Relaxed structures: Ba4BiI5

One point defect at a time was put into Ba4BiI5: I vacancy (4-fold site); Ba vacancy (7-fold site). The perfect cell has 30 atoms. Its lattice was held, and the atoms relaxed.

Ba4BiI5 (Immm), relaxed in r2SCAN+D3(BJ)-ATM:
{"group": "Immm", "cell": {"a": 5.208, "b": 9.366, "c": 20.005}, "sites": [["Ba", "4h", 0, 0.2551, 0.5], ["Ba", "4i", 0, 0, 0.1793], ["Bi", "2a", 0, 0, 0], ["I", "2d", 0, 0.5, 0], ["I", "8l", 0, 0.2437, 0.3281]]}

A neutral I vacancy (4-fold site) in Ba4BiI5 (Immm), 30-atom cell, spin-polarized, relaxed in r2SCAN:
{"group": "C2/m", "cell": {"a": 10.81, "b": 20.134, "c": 14.114, "beta": 103.07}, "sites": [["Ba", "4h", 0, 0.3214, 0.5], ["Ba", "4i", 0.0019, 0.5, 0.749], ["Ba", "4i", 0.1639, 0, 0.9172], ["Ba", "4i", 0.1712, 0, 0.4139], ["Ba", "8j", 0.1678, 0.1788, 0.1663], ["Bi", "2d", 0, 0.5, 0.5], ["Bi", "4i", 0.1683, 0, 0.1648], ["I", "4i", 0.1649, 0, 0.6651], ["I", "8j", 0.0031, 0.3283, 0.2489], ["I", "8j", 0.1647, 0.1719, 0.4172], ["I", "8j", 0.168, 0.1719, 0.915]]}

A neutral I vacancy (4-fold site) in Ba4BiI5 (Immm), 30-atom cell, spin-polarized, relaxed in PBEsol:
{"group": "C2/m", "cell": {"a": 10.605, "b": 19.689, "c": 13.875, "beta": 102.72}, "sites": [["Ba", "4h", 0, 0.3193, 0.5], ["Ba", "4i", 0.0015, 0.5, 0.2555], ["Ba", "4i", 0.1565, 0, 0.9125], ["Ba", "4i", 0.1695, 0, 0.4138], ["Ba", "8j", 0.1693, 0.18, 0.1659], ["Bi", "2d", 0, 0.5, 0.5], ["Bi", "4i", 0.1726, 0, 0.1631], ["I", "4i", 0.1648, 0, 0.6646], ["I", "8j", 0.0048, 0.328, 0.248], ["I", "8j", 0.1647, 0.1728, 0.4165], ["I", "8j", 0.1685, 0.1723, 0.9143]]}

A neutral I vacancy (4-fold site) in Ba4BiI5 (Immm), 30-atom cell, spin-polarized, relaxed in r2SCAN+D3(BJ)-ATM:
{"group": "C2/m", "cell": {"a": 10.717, "b": 20.005, "c": 14.008, "beta": 102.88}, "sites": [["Ba", "4h", 0, 0.3209, 0.5], ["Ba", "4i", 0.0025, 0.5, 0.7505], ["Ba", "4i", 0.167, 0, 0.9179], ["Ba", "4i", 0.1704, 0, 0.4144], ["Ba", "8j", 0.1667, 0.1794, 0.1665], ["Bi", "2d", 0, 0.5, 0.5], ["Bi", "4i", 0.1668, 0, 0.1649], ["I", "4i", 0.1657, 0, 0.6655], ["I", "8j", 0.0041, 0.3281, 0.2478], ["I", "8j", 0.1625, 0.172, 0.4184], ["I", "8j", 0.1709, 0.1719, 0.9144]]}

A neutral Ba vacancy (7-fold site) in Ba4BiI5 (Immm), 30-atom cell, spin-polarized, relaxed in r2SCAN:
{"group": "C2", "cell": {"a": 10.81, "b": 20.134, "c": 14.114, "beta": 103.07}, "sites": [["Ba", "2a", 0, 0.2025, 0], ["Ba", "4c", 0.0002, 0.9966, 0.2486], ["Ba", "4c", 0.1614, 0.4925, 0.4194], ["Ba", "4c", 0.1692, 0.5031, 0.9154], ["Ba", "4c", 0.1719, 0.6839, 0.664], ["Ba", "4c", 0.1818, 0.3098, 0.6757], ["Bi", "2a", 0, 0.0124, 0], ["Bi", "4c", 0.1692, 0.4963, 0.6667], ["I", "2b", 0, 0.0128, 0.5], ["I", "4c", 0.0083, 0.1682, 0.7528], ["I", "4c", 0.0106, 0.8307, 0.7135], ["I", "4c", 0.1552, 0.3219, 0.4198], ["I", "4c", 0.1576, 0.3342, 0.9139], ["I", "4c", 0.1648, 0.6635, 0.413], ["I", "4c", 0.1653, 0.5034, 0.1684], ["I", "4c", 0.1781, 0.6724, 0.9086]]}

A neutral Ba vacancy (7-fold site) in Ba4BiI5 (Immm), 30-atom cell, spin-polarized, relaxed in PBEsol:
{"group": "C2", "cell": {"a": 10.605, "b": 19.689, "c": 13.875, "beta": 102.72}, "sites": [["Ba", "2a", 0, 0.2074, 0], ["Ba", "4c", 0.0038, 0.9965, 0.2527], ["Ba", "4c", 0.1632, 0.5048, 0.9108], ["Ba", "4c", 0.1667, 0.4894, 0.4167], ["Ba", "4c", 0.1741, 0.6817, 0.6596], ["Ba", "4c", 0.1843, 0.3086, 0.6756], ["Bi", "2a", 0, 0.0141, 0], ["Bi", "4c", 0.1665, 0.4949, 0.6638], ["I", "2b", 0, 0.0219, 0.5], ["I", "4c", 0.0114, 0.1688, 0.7568], ["I", "4c", 0.0129, 0.8316, 0.6991], ["I", "4c", 0.1511, 0.3179, 0.4203], ["I", "4c", 0.163, 0.6617, 0.4082], ["I", "4c", 0.1697, 0.5027, 0.1652], ["I", "4c", 0.1701, 0.3349, 0.9164], ["I", "4c", 0.1798, 0.6748, 0.9052]]}

A neutral Ba vacancy (7-fold site) in Ba4BiI5 (Immm), 30-atom cell, spin-polarized, relaxed in r2SCAN+D3(BJ)-ATM:
{"group": "C2", "cell": {"a": 10.717, "b": 20.005, "c": 14.008, "beta": 102.88}, "sites": [["Ba", "2a", 0, 0.2024, 0], ["Ba", "4c", 0, 0.9965, 0.2488], ["Ba", "4c", 0.1625, 0.4919, 0.4193], ["Ba", "4c", 0.1684, 0.5036, 0.9158], ["Ba", "4c", 0.1723, 0.6833, 0.6639], ["Ba", "4c", 0.1827, 0.3093, 0.6766], ["Bi", "2a", 0, 0.013, 0], ["Bi", "4c", 0.1688, 0.4961, 0.6668], ["I", "2b", 0, 0.0152, 0.5], ["I", "4c", 0.0103, 0.1683, 0.7528], ["I", "4c", 0.0129, 0.8308, 0.7125], ["I", "4c", 0.1555, 0.3212, 0.4195], ["I", "4c", 0.1621, 0.3342, 0.9167], ["I", "4c", 0.1655, 0.5032, 0.1686], ["I", "4c", 0.1659, 0.6632, 0.4116], ["I", "4c", 0.1748, 0.6732, 0.9095]]}
